Relaxed structures: FeCoPt

Hydrostatic pressure was applied to FeCoPt. The atoms and the lattice relaxed at each pressure.

FeCoPt (P63/mmc), spin-polarized, relaxed in LDA (Quantum ESPRESSO):
{"group": "P6_3/mmc", "cell": {"a": 4.035, "c": 5.139}, "sites": [["Co", "2d", "1/3", "2/3", 0.75], ["Fe", "2c", "1/3", "2/3", 0.25], ["Pt", "2a", 0, 0, 0]]}

FeCoPt (P63/mmc), spin-polarized, relaxed in r2SCAN (GPAW):
{"group": "P6_3/mmc", "cell": {"a": 4.139, "c": 5.241}, "sites": [["Co", "2d", "1/3", "2/3", 0.75], ["Fe", "2c", "1/3", "2/3", 0.25], ["Pt", "2a", 0, 0, 0]]}

FeCoPt (P63/mmc), at 1.5 GPa, spin-polarized, relaxed in PBEsol (VASP):
{"group": "P6_3/mmc", "cell": {"a": 4.074, "c": 5.166}, "sites": [["Co", "2d", "1/3", "2/3", 0.75], ["Fe", "2c", "1/3", "2/3", 0.25], ["Pt", "2a", 0, 0, 0]]}

FeCoPt (P63/mmc), at 1.5 GPa, spin-polarized, relaxed in LDA (Quantum ESPRESSO):
{"group": "P6_3/mmc", "cell": {"a": 4.027, "c": 5.13}, "sites": [["Co", "2d", "1/3", "2/3", 0.75], ["Fe", "2c", "1/3", "2/3", 0.25], ["Pt", "2a", 0, 0, 0]]}

FeCoPt (P63/mmc), at 1.5 GPa, spin-polarized, relaxed in r2SCAN (GPAW):
{"group": "P6_3/mmc", "cell": {"a": 4.129, "c": 5.228}, "sites": [["Co", "2d", "1/3", "2/3", 0.75], ["Fe", "2c", "1/3", "2/3", 0.25], ["Pt", "2a", 0, 0, 0]]}

FeCoPt (P63/mmc), at 3 GPa, spin-polarized, relaxed in PBEsol (VASP) (doubtful):
{"group": "P6_3/mmc", "cell": {"a": 4.065, "c": 5.157}, "sites": [["Co", "2d", "1/3", "2/3", 0.75], ["Fe", "2c", "1/3", "2/3", 0.25], ["Pt", "2a", 0, 0, 0]]}

FeCoPt (P63/mmc), at 3 GPa, spin-polarized, relaxed in LDA (Quantum ESPRESSO):
{"group": "P6_3/mmc", "cell": {"a": 4.019, "c": 5.122}, "sites": [["Co", "2d", "1/3", "2/3", 0.75], ["Fe", "2c", "1/3", "2/3", 0.25], ["Pt", "2a", 0, 0, 0]]}

FeCoPt (P63/mmc), at 3 GPa, spin-polarized, relaxed in r2SCAN (GPAW):
{"group": "P6_3/mmc", "cell": {"a": 4.12, "c": 5.215}, "sites": [["Co", "2d", "1/3", "2/3", 0.75], ["Fe", "2c", "1/3", "2/3", 0.25], ["Pt", "2a", 0, 0, 0]]}

FeCoPt (P63/mmc), at 4.5 GPa, spin-polarized, relaxed in PBEsol (VASP) (doubtful):
{"group": "P6_3/mmc", "cell": {"a": 4.057, "c": 5.148}, "sites": [["Co", "2d", "1/3", "2/3", 0.75], ["Fe", "2c", "1/3", "2/3", 0.25], ["Pt", "2a", 0, 0, 0]]}

FeCoPt (P63/mmc), at 4.5 GPa, spin-polarized, relaxed in LDA (Quantum ESPRESSO):
{"group": "P6_3/mmc", "cell": {"a": 4.012, "c": 5.114}, "sites": [["Co", "2d", "1/3", "2/3", 0.75], ["Fe", "2c", "1/3", "2/3", 0.25], ["Pt", "2a", 0, 0, 0]]}

FeCoPt (P63/mmc), at 4.5 GPa, spin-polarized, relaxed in r2SCAN (GPAW):
{"group": "P6_3/mmc", "cell": {"a": 4.112, "c": 5.202}, "sites": [["Co", "2d", "1/3", "2/3", 0.75], ["Fe", "2c", "1/3", "2/3", 0.25], ["Pt", "2a", 0, 0, 0]]}

FeCoPt (P63/mmc), at 6 GPa, spin-polarized, relaxed in PBEsol (VASP) (doubtful):
{"group": "P6_3/mmc", "cell": {"a": 4.049, "c": 5.139}, "sites": [["Co", "2d", "1/3", "2/3", 0.75], ["Fe", "2c", "1/3", "2/3", 0.25], ["Pt", "2a", 0, 0, 0]]}

FeCoPt (P63/mmc), at 6 GPa, spin-polarized, relaxed in LDA (GPAW) (doubtful):
{"group": "P6_3/mmc", "cell": {"a": 4.011, "c": 5.099}, "sites": [["Co", "2d", "1/3", "2/3", 0.75], ["Fe", "2c", "1/3", "2/3", 0.25], ["Pt", "2a", 0, 0, 0]]}

FeCoPt (P63/mmc), at 6 GPa, spin-polarized, relaxed in r2SCAN (GPAW):
{"group": "P6_3/mmc", "cell": {"a": 4.103, "c": 5.19}, "sites": [["Co", "2d", "1/3", "2/3", 0.75], ["Fe", "2c", "1/3", "2/3", 0.25], ["Pt", "2a", 0, 0, 0]]}
